Crystal record: KRb3In4Pb2Sn2 (I4mm)

KRb3In4Pb2Sn2 was built from Rb2In2PbSn (P4mm) by replacing 25% of the Rb by K in an ordered pattern.

How was it computed?
r2SCAN: meta-GGA DFT, gave the structure
HSE06: hybrid DFT, relaxed for itself
PBEsol: plane-wave DFT, relaxed for itself
MACE-MPA-0: machine-learned potential, relaxed for itself

Computing times, on virtual CPUs of a shared AMD EPYC server
Method | k-points | One run
r2SCAN | 5×5×5 | 1.9 min on 1 CPU
PBEsol | 5×5×5 | 76 s on 1 CPU
r2SCAN+rVV10 | 5×5×5 | 46 s on 2 CPUs
HSE06 | 5×5×5 | 56 s on 12 CPUs
MACE-MPA-0 | n/a | under 1 s on 1 CPU
One run is the wall time to compute the 12-atom cell from scratch, at fixed geometry with those k-points, plus any analysis of its bands, orbitals and charges, which differs between methods.

HSE06 tends to make a metal's bands too wide and its moments too large, so a GGA is often nearer to measurement. The density of states is a broadened average over interpolated bands, and can be 20% or more from the value at the Fermi level itself.

What does the calculation predict?
Property | Method and value
Formation energy (eV/atom) | r2SCAN gives −0.313, HSE06 gives −0.233, PBEsol gives −0.223, MACE-MPA-0 gives −0.209
Volume per atom (Å³) | r2SCAN gives 36.08, HSE06 gives 36.39, PBEsol gives 34.99, MACE-MPA-0 gives 37.61
Bulk modulus (GPa) | MACE-MPA-0 gives 13
Density of states within 0.4 eV of E_F (states/eV per atom) | r2SCAN gives 0.24, HSE06 gives 0.21, PBEsol gives 0.27

It has no band gap in r2SCAN. It has none in HSE06 either. With 7×7×7 k-points in place of 5×5×5, r2SCAN gives a density of states within 0.4 eV of E_F of 0.26 states/eV per atom.

What is known of its stability?
At 0 K, r2SCAN finds no imaginary vibration at the zone centre.

Where are the atoms?
The crystal is tetragonal, I4mm (No. 107), with a = 6.984 Å, c = 17.756 Å. Its sites are K 2a (0, 0, 0.9933); Rb 2a (0, 0, 0.5028), 4b (0, 1/2, 0.1600); In 8c (0.249, 0.249, 0.3332); Sn 4b (0, 1/2, 0.4342); Pb 2a (0, 0, 0.2262), 2a (0, 0, 0.7287).